Relaxed structures: NiSnSb

In NiSnSb, every Sn atom was replaced by Ga or Ge. Each began in the structure of NiSnSb, and the atoms and the lattice relaxed within its symmetry.

NiSnSb (R-3m), relaxed in SCAN+rVV10 (VASP):
{"group": "R-3m", "cell": {"a": 4.449, "c": 21.4}, "sites": [["Ni", "6c", 0, 0, 0.25], ["Sb", "6c", 0, 0, 0.1226], ["Sn", "6c", 0, 0, 0.3739]]}

NiSnSb (R-3m), relaxed in LDA (CP2K):
{"group": "R-3m", "cell": {"a": 4.473, "c": 20.746}, "sites": [["Ni", "6c", 0, 0, 0.2491], ["Sb", "6c", 0, 0, 0.121], ["Sn", "6c", 0, 0, 0.3749]]}

NiGaSb (R-3m), relaxed in PBEsol (our DFT code):
{"group": "R-3m", "cell": {"a": 4.207, "c": 20.722}, "sites": [["Ga", "6c", 0, 0, 0.3681], ["Ni", "6c", 0, 0, 0.2521], ["Sb", "6c", 0, 0, 0.1173]]}

NiGaSb (R-3m), relaxed in SCAN+rVV10 (VASP):
{"group": "R-3m", "cell": {"a": 4.18, "c": 20.783}, "sites": [["Ga", "6c", 0, 0, 0.3674], ["Ni", "6c", 0, 0, 0.2528], ["Sb", "6c", 0, 0, 0.1171]]}

NiGaSb (R-3m), relaxed in LDA (CP2K):
{"group": "R-3m", "cell": {"a": 4.156, "c": 20.838}, "sites": [["Ga", "6c", 0, 0, 0.3678], ["Ni", "6c", 0, 0, 0.2544], ["Sb", "6c", 0, 0, 0.1167]]}

NiGeSb (R-3m), unstable to distortion according to a learned potential, relaxed in PBEsol (our DFT code):
{"group": "R-3m", "cell": {"a": 3.956, "c": 25.134}, "sites": [["Ge", "6c", 0, 0, 0.3677], ["Ni", "6c", 0, 0, 0.2713], ["Sb", "6c", 0, 0, 0.1117]]}

NiGeSb (R-3m), unstable to distortion according to a learned potential, relaxed in LDA (CP2K):
{"group": "R-3m", "cell": {"a": 3.907, "c": 25.191}, "sites": [["Ge", "6c", 0, 0, 0.3673], ["Ni", "6c", 0, 0, 0.2721], ["Sb", "6c", 0, 0, 0.1116]]}

NiGeSb (R-3m), held on the lattice of NiSnSb, relaxed in r2SCAN (our DFT code):
{"group": "R-3m", "cell": {"a": 4.524, "c": 21.144}, "sites": [["Ge", "6c", 0, 0, 0.371], ["Ni", "6c", 0, 0, 0.2549], ["Sb", "6c", 0, 0, 0.1156]]}

NiGeSb (R-3m), held on the lattice of NiSnSb, relaxed in PBEsol (our DFT code):
{"group": "R-3m", "cell": {"a": 4.488, "c": 21.09}, "sites": [["Ge", "6c", 0, 0, 0.3707], ["Ni", "6c", 0, 0, 0.2541], ["Sb", "6c", 0, 0, 0.1163]]}

NiGeSb (R-3m), held on the lattice of NiSnSb, relaxed in LDA (CP2K):
{"group": "R-3m", "cell": {"a": 4.472, "c": 20.762}, "sites": [["Ge", "6c", 0, 0, 0.3707], ["Ni", "6c", 0, 0, 0.2544], ["Sb", "6c", 0, 0, 0.1151]]}
